Relaxed structures: La5YO9

In La5YO9, every Y atom was replaced by Al, Sc or Lu. Each began in the structure of La5YO9, and the atoms and the lattice relaxed within its symmetry.

La5AlO9 (R3), relaxed in PBEsol (VASP):
{"group": "R3", "cell": {"a": 6.511, "c": 18.963}, "sites": [["Al", "3a", 0, 0, 0.5445], ["La", "3a", 0, 0, 0.251], ["La", "3a", 0, 0, 0.9179], ["La", "9b", 0.0016, 0.661, 0.4087], ["O", "3a", 0, 0, 0.1271], ["O", "3a", 0, 0, 0.4496], ["O", "3a", 0, 0, 0.7924], ["O", "9b", 0.0085, 0.3793, 0.6728], ["O", "9b", 0.0605, 0.6686, 0.2244]]}

La5ScO9 (R3), relaxed in PBEsol (VASP):
{"group": "R3", "cell": {"a": 6.637, "c": 18.282}, "sites": [["La", "3a", 0, 0, 0.2518], ["La", "3a", 0, 0, 0.9183], ["La", "9b", 0.0008, 0.6642, 0.4119], ["O", "3a", 0, 0, 0.1232], ["O", "3a", 0, 0, 0.4521], ["O", "3a", 0, 0, 0.7884], ["O", "9b", 0.0001, 0.6963, 0.5521], ["O", "9b", 0.0025, 0.3576, 0.6709], ["Sc", "3a", 0, 0, 0.5617]]}

La5ScO9 (R3), relaxed in PBE (Quantum ESPRESSO):
{"group": "R3", "cell": {"a": 6.709, "c": 18.829}, "sites": [["La", "3a", 0, 0, 0.0822], ["La", "3a", 0, 0, 0.7479], ["La", "9b", 0.0016, 0.6628, 0.5878], ["O", "3a", 0, 0, 0.2121], ["O", "3a", 0, 0, 0.5486], ["O", "3a", 0, 0, 0.8749], ["O", "9b", 0.0008, 0.6987, 0.4476], ["O", "9b", 0.0359, 0.3402, 0.6618], ["Sc", "3a", 0, 0, 0.4425]]}
